Crystal record: La2YSc (R3m)

The starting structure is a calculated one from the Alexandria database (agm005107785).

How was it computed?
We optimised the atoms and lattice with plane-wave r2SCAN in our DFT code, keeping the symmetry. We then ran the hybrid HSE06 (our DFT code) on the result. For comparison we relaxed it with PBEsol (our DFT code) and the machine-learned potential SevenNet-0.

Computing times, on virtual CPUs of a shared AMD EPYC server
Method | k-points | One run
r2SCAN (our DFT code) | 13×13×13 | 95 s on 2 CPUs
r2SCAN (VASP) | 13×13×13 | not given
PBEsol (our DFT code) | 13×13×13 | 98 s on 1 CPU
r2SCAN+SOC (our DFT code) | 13×13×13 | 3.8 min on 2 CPUs
HSE06 (our DFT code) | 12×12×12 | 63 s on 16 CPUs
SevenNet-0 | n/a | under 1 s on 1 CPU
One run is the wall time to compute the 4-atom cell from scratch, at fixed geometry with those k-points, plus any analysis of its bands, orbitals and charges, which differs between methods.

The Fermi velocity is from interpolated bands, which at times puts it 10 to 20% too low. HSE06 tends to make a metal's bands too wide and its moments too large, so a GGA is often nearer to measurement. The density of states is a broadened average over interpolated bands, and can be 20% or more from the value at the Fermi level itself.

Where are the atoms?
data_La2YSc
_symmetry_space_group_name_H-M 'R3m'
_symmetry_Int_Tables_number 160
_cell_length_a 3.617
_cell_length_b 3.617
_cell_length_c 34.706
_cell_angle_alpha 90
_cell_angle_beta 90
_cell_angle_gamma 120
loop_
_atom_site_label
_atom_site_fract_x
_atom_site_fract_y
_atom_site_fract_z
Sc1 0 0 0.5875
Y1 0 0 0.4186
La1 0 0 0.9995
La2 0 0 0.1739

What does the calculation predict?
Property | r2SCAN | HSE06 | PBEsol | SevenNet-0
Formation energy (eV/atom) | 0.073 | n/a | 0.058 | 0.056
Volume per atom (Å³) | 32.76 | n/a | 30.41 | 33.01
Bulk modulus (GPa) | n/a | n/a | 36 | 32
Density of states at E_F (states/eV per atom) | 1.44 | 1.24 | 1.43 | n/a
Shear modulus (GPa) | n/a | n/a | 21 | 4
Debye temperature from elasticity (K) | n/a | n/a | 204 | 97
Highest phonon at Γ (cm⁻¹) | n/a | n/a | 144 | 87
Mean Fermi velocity (10⁵ m/s) | 2.3 | 2.6 | 2.3 | n/a

It has no band gap in r2SCAN, and the states at the Fermi level are mainly La d, Y d and Sc d. It has none in HSE06 either.

What is known of its stability?
At 0 K, PBEsol finds no imaginary vibration at the zone centre. In r2SCAN it is unstable against its elements.